Tetragonal Y5PtTe4 from first principles

The starting structure is a calculated one from the Alexandria database (agm006087141).

We optimised the atoms and lattice with plane-wave r2SCAN in our DFT code, keeping the symmetry. We then ran the hybrid HSE06 (our DFT code) on the result. For comparison we relaxed it with PBEsol (our DFT code).

Computing times, on virtual CPUs of a shared AMD EPYC server
Method | k-points | One run
r2SCAN (our DFT code) | 7×7×7 | 89 s on 1 CPU
r2SCAN (VASP) | 7×7×7 | not given
PBEsol (our DFT code) | 7×7×7 | 53 s on 1 CPU
r2SCAN+D3(BJ) (our DFT code) | 7×7×7 | 52 s on 1 CPU
HSE06 (our DFT code) | 7×7×7 | 48 s on 16 CPUs
One run is the wall time to compute the 10-atom cell from scratch, at fixed geometry with those k-points, plus any analysis of its bands, orbitals and charges, which differs between methods.

HSE06 tends to make a metal's bands too wide and its moments too large, so a GGA is often nearer to measurement. The density of states is a broadened average over interpolated bands, and can be 20% or more from the value at the Fermi level itself.

The crystal is tetragonal (I4/mmm). Its primitive cell in JSON:
{"lattice_angstrom": [[0.0, -4.2728, 0.0], [-4.2728, 0.0, 0.0], [2.1364, -2.1364, -15.5732]], "species": ["Y", "Y", "Y", "Y", "Y", "Te", "Te", "Te", "Te", "Pt"], "fractional": [[0.0, 0.0, 0.0], [0.2095, 0.7905, 0.581], [0.7905, 0.2095, 0.419], [0.4146, 0.5854, 0.1707], [0.5854, 0.4146, 0.8293], [0.105, 0.895, 0.7901], [0.895, 0.105, 0.2099], [0.3088, 0.6912, 0.3824], [0.6912, 0.3088, 0.6176], [0.5, 0.5, 0.0]]}

At 0 K, PBEsol finds no imaginary vibration at the zone centre.

Property | r2SCAN | HSE06 | PBEsol
Formation energy (eV/atom) | −1.498 | n/a | −1.322
Volume per atom (Å³) | 28.43 | n/a | 27.21
Bulk modulus (GPa) | n/a | n/a | 70
Density of states at E_F (states/eV per atom) | 0.59 | 0.49 | 0.58
Shear modulus (GPa) | n/a | n/a | 35

It has no band gap in r2SCAN, and the states at the Fermi level are mainly Y d. It has none in HSE06 either. With 10×10×10 k-points in place of 7×7×7, r2SCAN gives a density of states at E_F of 0.52 states/eV per atom.